Computed properties of FeCo4Pd (Cm)

This crystal was modelled from FeCo5 (Cm; itself made from Co by substitution) by replacing 20% of the Co by Pd in an ordered pattern.

The geometry is from PBEsol (VASP, 450 eV cutoff) under symmetry constraints. Single-point runs followed with r2SCAN (VASP).

Computing times, on virtual CPUs of a shared server
Method | k-points | One run
PBEsol (VASP) | 15×15×7 | 2.4 min on 16 CPUs
r2SCAN (VASP) | 15×15×7 | 8.8 min on 16 CPUs
One run is the wall time to compute the 6-atom cell from scratch, at fixed geometry with those k-points, plus any analysis of its bands, orbitals and charges, which differs between methods.

The density of states is a broadened average over interpolated bands, and can be 20% or more from the value at the Fermi level itself. The spins were started parallel, and another order may lie lower.

The crystal is monoclinic, Cm (No. 8), with a = 9.277 Å, b = 2.543 Å, c = 5.967 Å, β = 105.2°. Its sites are Fe 2a (0.697, 0, 0.649); Pd 2a (0.026, 0, 0.301); Co 2a (0.305, 0, 0.365), 2a (0.969, 0, 0.701), 2a (0.358, 0, 0.962), 2a (0.644, 0, 0.021).

In PBEsol it is unstable against its elements.

Property | Method and value
Formation energy (eV/atom) | PBEsol gives 0.066
Spin moment per atom (μB) | PBEsol gives 1.58, r2SCAN gives 1.70
Volume per atom (Å³) | PBEsol gives 11.32
Density of states within 0.4 eV of E_F (states/eV per atom) | PBEsol gives 1.01, r2SCAN gives 0.79

It has no band gap in PBEsol, and the states at the Fermi level are mainly Co d. The machine-learned potential SevenNet-0 has no result, as it relaxes the crystal to another structure.